Computed properties of MgCo6Si2Ge4 (P-6m2)

This crystal was modelled from MgCo6Ge6 (P6/mmm) by replacing 33.3% of the Ge by Si in an ordered pattern.

Structure relaxed by PBEsol in a DFT program. Relaxed separately: the machine-learned potential PET-OMat-S and r2SCAN.

Computing times, on virtual CPUs of a shared Intel Xeon (Granite Rapids) server
Method | k-points | One run
PBEsol | 8×8×4 | 2.2 min on 1 CPU
r2SCAN | 8×8×4 | 1.7 min on 1 CPU
PET-OMat-S | n/a | under 1 s on 1 CPU
One run is the wall time to compute the 13-atom cell from scratch, at fixed geometry with those k-points, plus any analysis of its bands, orbitals and charges, which differs between methods.

The density of states is a broadened average over interpolated bands, and can be 20% or more from the value at the Fermi level itself. The properties listed below are for a state with no moment on Co.

The crystal is hexagonal (P-6m2). Its primitive cell in POSCAR format:
MgCo6Si2Ge4
1.0
-2.476 -4.2886 0
4.952 0 0
0 0 7.5209
Mg Co Si Ge
1 6 2 4
Direct
0 0 0
0.4999 0.9998 0.7506
0.0002 0.5001 0.7506
0.4999 0.5001 0.7506
0.0002 0.5001 0.2494
0.4999 0.9998 0.2494
0.4999 0.5001 0.2494
0.6667 0.3333 0.5
0.3333 0.6667 0
0.3333 0.6667 0.5
0.6667 0.3333 0
0 0 0.3381
0 0 0.6619

At 0 K, PET-OMat-S finds it unstable, with imaginary vibration at the zone centre (down to 108i cm⁻¹).

Property | Method and value
Formation energy (eV/atom) | PBEsol gives −0.394, PET-OMat-S gives −0.298, r2SCAN gives −0.182
Volume per atom (Å³) | PBEsol gives 12.29, PET-OMat-S gives 12.77, r2SCAN gives 12.37
Bulk modulus (GPa) | PET-OMat-S gives 161
Density of states within 0.4 eV of E_F (states/eV per atom) | PBEsol gives 0.52, r2SCAN gives 0.41

It has no band gap in PBEsol, and the states at the Fermi level are mainly Co d.